Relaxed structures: DyAsO4

Films of DyAsO4 with (110) faces were cut to different thicknesses. Each has the bulk's composition, and bare surfaces. The in-plane lattice was held at the bulk's, and all atoms relaxed.

DyAsO4 (I41/amd), spin-polarized, relaxed in PBEsol (doubtful):
{"group": "I4_1/amd", "origin": 2, "cell": {"a": 7.065, "c": 6.301}, "sites": [["As", "4a", 0, 0.25, 0.875], ["Dy", "4b", 0, 0.25, 0.375], ["O", "16h", 0, 0.0678, 0.6992]]}

The (110) surface of DyAsO4 (I41/amd), 5.0 Å film, spin-polarized, relaxed in PBEsol (doubtful):
12
Lattice="5.906 0 0 -2.5452 5.3294 0 0 0 17.3182" pbc="T T F"
O 4.6 1.197 6.437
O -1.24 4.132 6.437
As -1.273 2.665 7.267
Dy 2.953 0 7.541
O 3.213 2.318 8.228
O 0.148 3.011 8.228
O 1.42 0.346 9.09
O 1.94 4.983 9.09
Dy 1.68 2.665 9.777
As 0 0 10.052
O 0.033 1.467 10.881
O 3.328 3.862 10.881
